Orthorhombic NaYCr2O6 from first principles

The starting structure is that of NaHoTi2O6 (Pmn21), with Ti replaced by Cr, and Ho replaced by Y.

VASP relaxed the atoms and the lattice in PBE+U, with PBE PAW potentials (O, Na_pv, Cr_pv, Y_sv), a 520 eV cutoff, Gaussian smearing of 0.05 eV, U = 3.7 eV on Cr d and 3×4×4 k-points along the computed cell's own vectors. r2SCAN was run once at that geometry, with no U, from the same starting spins. Its potential for Cr has the 3p shell in the core. The spins are collinear and spin–orbit coupling is left out, so no moment has an orbital part. An atom's moment is the part within a sphere round it, so the atoms' moments needn't add up to the cell's. In a test, such moments on V to Ni lay typically 0.2 to 0.4 μB from measured ordered moments. In a test, a search of spin orders like the one below ended with antiparallel spins for three in four known antiferromagnets, and with parallel ones for seven in eight ferromagnets.

Computing times, on virtual CPUs of a shared Intel Xeon server
Method | k-points | Work | Runs | Total CPU time
PBE+U (VASP) | 3×4×4 | 1 cell of 20 atoms, relaxed | 6 | 1.8 h
r2SCAN (VASP) | 3×4×4 | 1 cell of 20 atoms, fixed geometry | 1 | 32 min
A total includes any relaxation, mostly from another method's geometry, and further runs for band edges, spin states, other properties or references, whose cells and meshes can differ.

The PBE+U formation energy is against the pure elements, each relaxed by the same method but with no U on Cr. It includes the fitted corrections of Wang et al. (2021) that the Materials Project uses: −0.687 eV for each O and −1.999 eV for each Cr. In a test on known compounds, such values lay typically 0.05 eV per atom from measured enthalpies, and over 0.18 in one case of ten. It doesn't show whether the crystal is stable against other compounds.

The crystal is orthorhombic, Pmn21 (No. 31), with a = 7.462 Å, b = 5.484 Å, c = 5.246 Å. These and the sites are of the conventional cell, and the computed one has 20 atoms.

Element | Site | Position | Spin moment in PBE+U (μB) | Spin moment in r2SCAN (μB)
O | 4b | 0.2997, 0.4427, 0.2026 | −0.10 | −0.10
O | 4b | 0.2087, 0.0447, 0.7877 | −0.04 | −0.01
O | 2a | 0, 0.2257, 0.4206 | −0.06 | −0.04
O | 2a | 0, 0.7208, 0.0977 | −0.05 | −0.03
Na | 2a | 0, 0.2902, 0.9908 | 0.00 | 0.00
Cr | 4b | 0.2505, 0.2593, 0.4989 | 2.17 | 2.11
Y | 2a | 0, 0.8196, 0.5125 | 0.01 | 0.01

Net spin moment of the 20-atom cell: PBE+U gives 8.00 μB, r2SCAN gives 8.00 μB
Formation energy: PBE+U gives −2.506 eV/atom
Volume: PBE+U gives 10.73 Å³ per atom

In PBE+U the state given has parallel spins, and a gap at the computed k-points. Its spins started with sizes of 4 μB on Cr. The crystal was first relaxed from a start with parallel spins, and two other patterns of signs were then tried at that geometry. The first state is the one given. The nearest other had antiparallel spins that cancel, and lay 14 meV per atom of Cr above it. An order that wasn't tried may lie lower. The relaxation kept the symmetry of the atoms and their starting spins. Any distortions of under 0.02 Å were then averaged out.